Crystal record: GdNiAs (P63/mmc)

This crystal was derived from LaPdAs (P63/mmc) by replacing Pd by Ni, then replacing La by Gd.

Our DFT code relaxed the cell in PBEsol, with our DFT code's soft PAW datasets, plane waves to 420 eV, Gaussian smearing of 0.1 eV. A copy was also relaxed with the hybrid HSE06 (our DFT code) and the machine-learned potential SevenNet-0.

Computing times, on virtual CPUs of a shared AMD EPYC server
Method | k-points | One run
PBEsol (our DFT code) | 10×10×5 | 1.7 min on 1 CPU
r2SCAN (our DFT code) | 10×10×5 | 1.9 min on 1 CPU
HSE06 (our DFT code) | 8×8×4 | 94 s on 16 CPUs
SevenNet-0 | n/a | under 1 s on 1 CPU
PBEsol+DMFT (w2dynamics) | 14×14×6 | not given
One run is the wall time to compute the 6-atom cell from scratch, at fixed geometry with those k-points, plus any analysis of its bands, orbitals and charges, which differs between methods. DMFT's k-points and times are for primitive cells, which can have fewer atoms, and one run covers its bands and all the iterations of its loop.

PBEsol: Without U the 4f levels lie too near the Fermi level. HSE06: An open 4f shell can settle in one of several states, which need not be the lowest. HSE06 tends to make a metal's bands too wide and its moments too large, so a GGA is often nearer to measurement. The density of states is a broadened average over interpolated bands, and can be 20% or more from the value at the Fermi level itself. Bulk GdNiAs was computed with parallel spins. At its relaxed geometry under PBEsol, the lower of two antiparallel starts ends within 15 meV per magnetic atom, so the true order is left open.

{"space_group": "P63/mmc (No. 194)", "abc_angstrom": [4.029, 4.029, 7.67], "angles": [90, 90, 120], "sites": [["As", "2d", 0.6667, 0.3333, 0.25], ["Ni", "2c", 0.3333, 0.6667, 0.25], ["Gd", "2a", 0, 0, 0]]}

Property | PBEsol | HSE06 | SevenNet-0
Formation energy (eV/atom) | −1.108 | −1.188 | −1.071
Spin moment per atom (μB) | 2.36 | 2.36 | n/a
Volume per atom (Å³) | 17.97 | 18.49 | 18.82
Bulk modulus (GPa) | 115 | n/a | 100
Density of states at E_F (states/eV per atom) | 0.37 | 0.26 | n/a
Shear modulus (GPa) | 54 | n/a | 30

It has no band gap in PBEsol, and the states at the Fermi level are mainly Gd d and Ni d. It has none in HSE06 either. OFR2 in the program VASP has no result, as it failed a test of convergence. Dynamical mean-field theory (PBEsol+DMFT in w2dynamics; U = 8.5 eV and J = 0.93 eV on Ni d; a static U of 2 eV on As p; no 4f states) describes the paramagnet at 600 K. Such results depend on U and J, and some true Mott insulators stay metals. The paramagnet is a Fermi liquid. It has a mass enhancement of 1.1 and no large unscreened d moment.

At 0 K, PBEsol finds no imaginary vibration at the zone centre.